Relaxed structures: Mn5Fe2Co3

Biaxial strain was applied to Mn5Fe2Co3 in the (100) plane. Positive strain is tensile. The atoms and the rest of the lattice relaxed, so that the only stress is the imposed one.

Mn5Fe2Co3 (P4/mmm), -2% biaxial strain in the (100) plane, spin-polarized, relaxed in PBEsol:
{"group": "Pmmm", "cell": {"a": 2.735, "b": 2.862, "c": 13.723}, "sites": [["Co", "1h", 0.5, 0.5, 0.5], ["Co", "2t", 0.5, 0.5, 0.1006], ["Fe", "2t", 0.5, 0.5, 0.3009], ["Mn", "1a", 0, 0, 0], ["Mn", "2q", 0, 0, 0.2021], ["Mn", "2q", 0, 0, 0.3989]]}

Mn5Fe2Co3 (P4/mmm), -1% biaxial strain in the (100) plane, spin-polarized, relaxed in PBEsol:
{"group": "Pmmm", "cell": {"a": 2.763, "b": 2.826, "c": 13.863}, "sites": [["Co", "1h", 0.5, 0.5, 0.5], ["Co", "2t", 0.5, 0.5, 0.1006], ["Fe", "2t", 0.5, 0.5, 0.3008], ["Mn", "1a", 0, 0, 0], ["Mn", "2q", 0, 0, 0.2021], ["Mn", "2q", 0, 0, 0.3989]]}

Mn5Fe2Co3 (P4/mmm), +1% biaxial strain in the (100) plane, spin-polarized, relaxed in PBEsol:
{"group": "Pmmm", "cell": {"a": 2.759, "b": 2.819, "c": 14.143}, "sites": [["Co", "1h", 0.5, 0.5, 0.5], ["Co", "2t", 0.5, 0.5, 0.1006], ["Fe", "2t", 0.5, 0.5, 0.3008], ["Mn", "1a", 0, 0, 0], ["Mn", "2q", 0, 0, 0.202], ["Mn", "2q", 0, 0, 0.3989]]}

Mn5Fe2Co3 (P4/mmm), +2% biaxial strain in the (100) plane, spin-polarized, relaxed in PBEsol:
{"group": "Pmmm", "cell": {"a": 2.729, "b": 2.847, "c": 14.283}, "sites": [["Co", "1h", 0.5, 0.5, 0.5], ["Co", "2t", 0.5, 0.5, 0.1007], ["Fe", "2t", 0.5, 0.5, 0.3009], ["Mn", "1a", 0, 0, 0], ["Mn", "2q", 0, 0, 0.202], ["Mn", "2q", 0, 0, 0.3989]]}

Mn5Fe2Co3 (P4/mmm), +2% biaxial strain in the (100) plane, other dimensions held, spin-polarized, relaxed in PBEsol:
{"group": "Pmmm", "cell": {"a": 2.791, "b": 2.847, "c": 14.283}, "sites": [["Co", "1h", 0.5, 0.5, 0.5], ["Co", "2t", 0.5, 0.5, 0.1007], ["Fe", "2t", 0.5, 0.5, 0.3009], ["Mn", "1a", 0, 0, 0], ["Mn", "2q", 0, 0, 0.202], ["Mn", "2q", 0, 0, 0.3988]]}
